Ca4BiS2I (I4/mmm)

This crystal was modelled from Ca4BiTe2I (I4/mmm) by replacing Te by S.

How was it computed?
Our DFT code relaxed the cell in r2SCAN, with our DFT code's soft PAW datasets, plane waves to 500 eV, Gaussian smearing of 0.02 eV. A copy was also relaxed with the hybrid HSE06 (VASP) and PBEsol (our DFT code).

Computing times, on virtual CPUs of a shared AMD EPYC server
Method | k-points | One run
r2SCAN (our DFT code) | 6×6×6 | 65 s on 1 CPU
PBEsol (our DFT code) | 6×6×6 | 37 s on 1 CPU
TPSSh (VASP) | 3×3×3 | not given
HSE06 (VASP) | 3×3×3 | not given
One run is the wall time to compute the 8-atom cell from scratch, at fixed geometry with those k-points, plus any analysis of its bands, orbitals and charges, which differs between methods. Semilocal runs correct the energies, forces and stresses of TPSSh (VASP) and HSE06 (VASP) for a coarse k-mesh, and a single run's time leaves them out.

A machine-learned potential finds that this structure, once disturbed, distorts and gains at least 6 meV per atom. Spin-orbit coupling is left out of the properties listed below, though the crystal holds Bi and I. The formation energy's elemental references include the I2 molecule and the S8 molecule. The HSE06 k-mesh is coarse, which can put its gap about 0.05 eV off.

Where are the atoms?
data_Ca4BiS2I
_symmetry_space_group_name_H-M 'I4/mmm'
_symmetry_Int_Tables_number 139
_cell_length_a 6.113
_cell_length_b 6.113
_cell_length_c 12.344
_cell_angle_alpha 90
_cell_angle_beta 90
_cell_angle_gamma 90
loop_
_atom_site_label
_atom_site_fract_x
_atom_site_fract_y
_atom_site_fract_z
Ca1 0 0.5 0
Ca2 0 0 0.242
S1 0 0.5 0.25
I1 0 0 0.5
Bi1 0 0 0

What does the calculation predict?
Method | Band gap (eV) | Formation energy (eV/atom) | Volume per atom (Å³) | Bulk modulus (GPa)
r2SCAN | 1.40 | −1.782 | 28.83 | n/a
HSE06 | 1.80 | −1.636 | 28.99 | n/a
PBEsol | 0.92 | −1.579 | 27.75 | 42

In r2SCAN the gap is indirect; the valence edge is mainly Bi p; the conduction edge is mainly Ca d. r2SCAN+D4+SOC in our DFT code has no result, as its dispersion term jumps near this geometry. AFQMC in our DFT code has no result, as its inner shells' bands lie among the outer ones, which alone are walked.

What is known of its stability?
At 0 K, r2SCAN finds a vibration that is very soft or unstable, though local-orbital LDA in the program CP2K finds no imaginary vibration at the zone centre.